Relaxed structures: Pt5PdZn4

Films of Pt5PdZn4 were cut with (110) or (101) faces. Each has the bulk's composition, and bare surfaces. Indices refer to the conventional cell of the ordered crystal (P4/mmm). On the tetragonal axes of the simpler crystal in which Zn and Pd aren't told apart, (110) is of the type {110} and (101) is of the type {501}. The in-plane lattice was held at the bulk's, and all atoms relaxed.

The (110) surface of Pt5PdZn4 (P4/mmm), 7.9 Å film, relaxed in r2SCAN:
40
Lattice="17.9581 0 0 0 3.9979 0 0 0 18.9604" pbc="T T F"
Zn 3.678 1.999 6.371
Zn 7.223 1.999 6.36
Zn 10.735 1.999 6.36
Zn 14.28 1.999 6.371
Pt 5.44 0 6.543
Pt 8.979 0 6.545
Pt 12.518 0 6.543
Pt 2.014 0 6.65
Pt 15.944 0 6.65
Pd 0 1.999 6.555
Pd 0 0 8.488
Zn 3.751 0 8.51
Zn 7.234 0 8.459
Zn 10.724 0 8.459
Zn 14.207 0 8.51
Pt 2.014 1.999 8.507
Pt 5.524 1.999 8.471
Pt 8.979 1.999 8.482
Pt 12.434 1.999 8.471
Pt 15.944 1.999 8.507
Pt 2.014 0 10.454
Pt 5.524 0 10.49
Pt 8.979 0 10.478
Pt 12.434 0 10.49
Pt 15.944 0 10.454
Pd 0 1.999 10.472
Zn 3.751 1.999 10.451
Zn 7.234 1.999 10.501
Zn 10.724 1.999 10.501
Zn 14.207 1.999 10.451
Pt 2.014 1.999 12.31
Pt 15.944 1.999 12.31
Pd 0 0 12.405
Pt 5.44 1.999 12.417
Pt 8.979 1.999 12.415
Pt 12.518 1.999 12.417
Zn 3.678 0 12.589
Zn 7.223 0 12.601
Zn 10.735 0 12.601
Zn 14.28 0 12.589

The (110) surface of Pt5PdZn4 (P4/mmm), 7.9 Å film, relaxed in PBEsol:
40
Lattice="17.8936 0 0 0 3.9736 0 0 0 18.9604" pbc="T T F"
Zn 3.651 1.987 6.379
Zn 7.189 1.987 6.379
Zn 10.704 1.987 6.379
Zn 14.242 1.987 6.379
Pt 5.41 0 6.562
Pt 8.947 0 6.567
Pt 12.484 0 6.562
Pd 0 1.987 6.574
Pt 1.98 0 6.66
Pt 15.913 0 6.66
Pd 0 0 8.498
Zn 3.72 0 8.514
Zn 7.2 0 8.47
Zn 10.694 0 8.47
Zn 14.174 0 8.514
Pt 1.982 1.987 8.508
Pt 5.486 1.987 8.476
Pt 8.947 1.987 8.488
Pt 12.408 1.987 8.476
Pt 15.911 1.987 8.508
Zn 3.72 1.987 10.446
Zn 14.174 1.987 10.446
Pt 1.982 0 10.452
Pt 5.486 0 10.484
Pt 8.947 0 10.472
Pt 12.408 0 10.484
Pt 15.911 0 10.452
Pd 0 1.987 10.462
Zn 7.2 1.987 10.49
Zn 10.694 1.987 10.49
Pt 1.98 1.987 12.3
Pt 15.913 1.987 12.3
Pd 0 0 12.386
Pt 5.41 1.987 12.399
Pt 8.947 1.987 12.393
Pt 12.484 1.987 12.399
Zn 3.651 0 12.581
Zn 7.189 0 12.581
Zn 10.704 0 12.581
Zn 14.242 0 12.581

The (101) surface of Pt5PdZn4 (P4/mmm), 11.1 Å film, relaxed in r2SCAN:
40
Lattice="18.1792 0 0 0 2.8269 0 0 0 23.5565" pbc="T T F"
Zn 10.625 0 6.518
Pt 1.57 1.413 6.714
Zn 14.132 0 7.188
Pt 5.138 1.413 7.151
Pd 17.646 0 7.619
Pt 8.808 1.413 7.598
Pt 12.154 1.413 8.034
Zn 3.207 0 8.096
Zn 6.801 0 8.489
Pt 15.592 1.413 8.703
Zn 10.2 0 9.284
Pt 1.295 1.413 9.368
Zn 13.621 0 9.832
Pt 4.832 1.413 9.852
Pt 8.154 1.413 10.35
Pd 17.275 0 10.417
Zn 2.842 0 10.916
Pt 11.667 1.413 10.932
Zn 6.293 0 11.534
Pt 15.075 1.413 11.494
Zn 9.699 0 12.022
Pt 0.917 1.413 12.062
Zn 13.15 0 12.64
Pt 4.325 1.413 12.624
Pd 16.896 0 13.139
Pt 7.838 1.413 13.207
Zn 2.371 0 13.725
Pt 11.16 1.413 13.704
Pt 14.697 1.413 14.189
Zn 5.792 0 14.273
Pt 0.4 1.413 14.853
Zn 9.191 0 15.067
Zn 12.785 0 15.461
Pt 3.838 1.413 15.522
Pd 16.526 0 15.938
Pt 7.184 1.413 15.959
Zn 1.86 0 16.368
Pt 10.854 1.413 16.405
Pt 14.422 1.413 16.843
Zn 5.367 0 17.039

The (101) surface of Pt5PdZn4 (P4/mmm), 11.1 Å film, relaxed in PBEsol:
40
Lattice="18.1129 0 0 0 2.8098 0 0 0 23.5565" pbc="T T F"
Zn 10.529 0 6.501
Pt 1.83 1.405 6.868
Pt 4.85 1.405 7.145
Zn 14.104 0 7.164
Pt 8.681 1.405 7.549
Pd 17.78 0 7.674
Pt 12.095 1.405 7.983
Zn 6.641 0 8.355
Zn 3.231 0 8.475
Pt 15.635 1.405 8.633
Zn 10.09 0 9.208
Pt 1.296 1.405 9.513
Zn 13.591 0 9.739
Pt 4.94 1.405 9.979
Pt 8.01 1.405 10.271
Pd 17.231 0 10.432
Pt 11.597 1.405 10.821
Zn 2.868 0 11.073
Pt 15.043 1.405 11.391
Zn 6.339 0 11.693
Zn 9.595 0 11.863
Pt 0.89 1.405 12.166
Zn 13.066 0 12.484
Pt 4.337 1.405 12.735
Pd 16.816 0 13.125
Pt 7.924 1.405 13.286
Pt 10.994 1.405 13.578
Zn 2.343 0 13.817
Pt 14.638 1.405 14.043
Zn 5.843 0 14.348
Pt 0.298 1.405 14.923
Zn 12.702 0 15.082
Zn 9.293 0 15.201
Pt 3.838 1.405 15.573
Pd 16.266 0 15.883
Pt 7.253 1.405 16.008
Zn 1.83 0 16.392
Pt 11.084 1.405 16.412
Pt 14.104 1.405 16.689
Zn 5.405 0 17.055
